Relaxed structures: CaCuOS

Hydrostatic pressure was applied to CaCuOS. The atoms and the lattice relaxed at each pressure.

CaCuOS (Pmmm), at 1.5 GPa, relaxed in PBE (VASP):
{"group": "Pmmm", "cell": {"a": 3.647, "b": 4.062, "c": 4.436}, "sites": [["Ca", "1h", 0.5, 0.5, 0.5], ["Cu", "1a", 0, 0, 0], ["O", "1e", 0, 0.5, 0], ["S", "1c", 0, 0, 0.5]]}

CaCuOS (Pmmm), at 3 GPa, relaxed in PBE (VASP):
{"group": "Pmmm", "cell": {"a": 3.601, "b": 4.063, "c": 4.403}, "sites": [["Ca", "1h", 0.5, 0.5, 0.5], ["Cu", "1a", 0, 0, 0], ["O", "1e", 0, 0.5, 0], ["S", "1c", 0, 0, 0.5]]}

CaCuOS (Pmmm), at 4.5 GPa, relaxed in PBE (VASP):
{"group": "Pmmm", "cell": {"a": 3.559, "b": 4.065, "c": 4.373}, "sites": [["Ca", "1h", 0.5, 0.5, 0.5], ["Cu", "1a", 0, 0, 0], ["O", "1e", 0, 0.5, 0], ["S", "1c", 0, 0, 0.5]]}
